Computed properties of Al5InAs2P4 (P1)

This crystal was modelled from InP (F-43m) by replacing 83.3% of the In by Al in an ordered pattern, then replacing 33.3% of the P by As in an ordered pattern.

VASP relaxed the cell in PBEsol, with PBE PAW potentials (Al, P, As, In_d), a 450 eV cutoff, Gaussian smearing of 0.02 eV. That geometry also served for the hybrid HSE06 (VASP). A copy was also relaxed with the machine-learned potential MACE-MPA-0+D3(BJ).

Computing times, on virtual CPUs of a shared server
Method | k-points | One run
PBEsol (VASP) | 5×5×4 | 4.8 min on 1 CPU
HSE06 (VASP) | 3×3×2 | 6.4 min on 4 CPUs
MACE-MPA-0+D3(BJ) | n/a | under 1 s on 1 CPU
One run is the wall time to compute the 12-atom cell from scratch, at fixed geometry with those k-points, plus any analysis of its bands, orbitals and charges, which differs between methods.

The HSE06 k-mesh misses a band edge, which was reached by a step of 0.31 eV along the PBEsol bands. The formation energy's elemental references include orthorhombic P.

The crystal is triclinic (P1). Its primitive cell in extended XYZ format, in Å:
12
Lattice="-2.8082 -5.6003 -2.8008 -2.7996 2.7949 5.6035 -2.7941 5.5933 -2.8008" pbc="T T T"
As -4.283 -1.341 -4.103
As -4.129 -1.495 1.464
P -1.428 1.408 1.42
P -4.27 4.127 1.337
P -4.197 1.401 4.186
P -4.1 1.466 -1.487
Al -0.098 0 0.024
Al -2.841 2.763 0.044
Al -5.57 5.617 0.031
Al -5.555 2.821 2.827
Al -5.542 2.76 -2.867
In -5.593 0.002 -0.064

Method | Band gap (eV) | Formation energy (eV/atom) | Volume per atom (Å³) | Bulk modulus (GPa)
PBEsol | 1.34 | −0.467 | 21.97 | n/a
HSE06 | 2.15 | n/a | n/a | n/a
MACE-MPA-0+D3(BJ) | n/a | −0.465 | 21.79 | 94

In PBEsol the gap is indirect; the valence edge is mainly P p and As p. The tight-binding model GFN1-xTB disagrees on the bulk modulus, giving 67 GPa.

At 0 K, MACE-MPA-0+D3(BJ) finds no imaginary vibration at the zone centre.